Orthorhombic PtMn3B2 from first principles

This crystal was built from PdNi3B2 (Fmm2; itself made from Ni2B by substitution) by replacing Ni by Mn, then replacing Pd by Pt.

How was it computed?
r2SCAN: meta-GGA DFT (our DFT code), gave the structure
HSE06: hybrid DFT (our DFT code), relaxed for itself

Computing times, on virtual CPUs of a shared AMD EPYC server
Method | k-points | One run
r2SCAN (our DFT code) | 11×11×11 | 3.5 min on 1 CPU
r2SCAN-L (VASP) | 11×11×11 | not given
r2SCAN+rVV10 (our DFT code) | 11×11×11 | 2.2 min on 1 CPU
HSE06 (our DFT code) | 9×9×9 | 78 s on 12 CPUs
PBEsol+DMFT (w2dynamics) | 12×12×12 | not given
One run is the wall time to compute the 6-atom cell from scratch, at fixed geometry with those k-points, plus any analysis of its bands, orbitals and charges, which differs between methods. DMFT's k-points and times are for primitive cells, which can have fewer atoms, and one run covers its bands and all the iterations of its loop.

r2SCAN tends to overstate a metal's moments. The formation energy's elemental references include antiferromagnetic fcc Mn. HSE06 tends to make a metal's bands too wide and its moments too large, so a GGA is often nearer to measurement. The density of states is a broadened average over interpolated bands, and can be 20% or more from the value at the Fermi level itself. Bulk PtMn3B2 was computed with parallel spins. At its relaxed geometry under PBEsol, one antiparallel start ends about 15 meV per magnetic atom higher, and no other order was tried. That test may not hold for r2SCAN, which finds much larger moments.

Where are the atoms?
The crystal is orthorhombic (Fmm2). Its primitive cell in JSON:
{"lattice_angstrom": [[0.0, 3.7226, 3.8286], [2.2846, 0.0, 3.8286], [2.2846, 3.7226, 0.0]], "species": ["B", "B", "Mn", "Mn", "Mn", "Pt"], "fractional": [[0.7439, 0.7439, 0.7561], [0.2439, 0.2439, 0.2561], [0.8285, 0.1759, 0.8241], [0.6717, 0.6717, 0.3283], [0.1759, 0.8285, 0.1715], [0.3361, 0.3361, 0.6639]]}

What is known of its stability?
At 0 K, r2SCAN finds it unstable, with imaginary vibration at the zone centre (down to 165i cm⁻¹).

What does the calculation predict?
Property | r2SCAN | HSE06
Formation energy (eV/atom) | −0.251 | −0.133
Spin moment per atom (μB) | 1.64 | 1.94
Volume per atom (Å³) | 10.85 | 11.57
Density of states at E_F (states/eV per atom) | 0.57 | 0.25

It has no band gap in r2SCAN, and the states at the Fermi level are mainly Mn d. It has none in HSE06 either. PBEsol in our DFT code disagrees on the density of states at E_F, giving 0.94 states/eV per atom. OptB86b-vdW in the program VASP disagrees on the density of states at E_F, giving 0.84 states/eV per atom. Dynamical mean-field theory (PBEsol+DMFT in w2dynamics; U = 6 eV and J = 0.76 eV on Mn d) describes the paramagnet at 600 K. Such results depend on U and J. The paramagnet is a bad metal, in which d electrons of Mn scatter too strongly to form quasiparticles, so it has no mass enhancement. It has unscreened d moments of up to 2.6 μB.